HgMnTe2 (P-3m1)

This crystal was derived from CdMnTe2 (P21/m; itself made from MnTe by substitution) by replacing Cd by Hg.

How was it computed?
VASP relaxed the cell in PBEsol, with PBE PAW potentials (Mn_pv, Te, Hg), a 500 eV cutoff, Gaussian smearing of 0.1 eV. That geometry also served for the hybrid HSEsol (VASP). A copy was also relaxed with the machine-learned potential PET-OMat-S.

Computing times, on virtual CPUs of a shared server
Method | k-points | One run
PBEsol (VASP) | 10×10×6 | not given
r2SCAN (GPAW) | 10×10×6 | 4.2 min on 8 CPUs
HSEsol (VASP) | 6×6×3 | not given
PET-OMat-S | n/a | under 1 s on 1 CPU
One run is the wall time to compute the 4-atom cell from scratch, at fixed geometry with those k-points, plus any analysis of its bands, orbitals and charges, which differs between methods.

The cell's proportions changed by 51% as it relaxed. Relaxed with PBEsol (Quantum ESPRESSO) in place of PBEsol (VASP), this cell has proportions that differ by 4%, so its geometry is uncertain. The density of states is a broadened average over interpolated bands, and can be 20% or more from the value at the Fermi level itself. The formation energy's elemental references include antiferromagnetic fcc Mn. Bulk HgMnTe2 was computed with parallel spins. At its relaxed geometry under PBEsol, the lower of two antiparallel starts ends within 15 meV per magnetic atom, so the true order is left open.

Where are the atoms?
The crystal is trigonal (P-3m1). Its primitive cell in fractional coordinates:
a, b, c = 3.631, 3.631, 8.994 Å; α, β, γ = 90°, 90°, 120°
Mn 0.5 0 0
Hg 0.5 0 0.5
Te 0.8333 0.6667 0.1751
Te 0.1667 0.3333 0.8249

What does the calculation predict?
Property | Method and value
Formation energy (eV/atom) | PBEsol gives −0.098, PET-OMat-S gives −0.174
Spin moment per atom (μB) | PBEsol gives 0.63, HSEsol gives 0.78
Volume per atom (Å³) | PBEsol gives 25.68, PET-OMat-S gives 29.93
Bulk modulus (GPa) | PET-OMat-S gives 10
Density of states at E_F (states/eV per atom) | PBEsol gives 0.51

It has no band gap in PBEsol, and the states at the Fermi level are mainly Mn d and Te p. In Quantum ESPRESSO, PBEsol gives a spin moment per atom of 0.69 μB.

What is known of its stability?
At 0 K, local-orbital LDA in the program CP2K finds no imaginary vibration at the zone centre.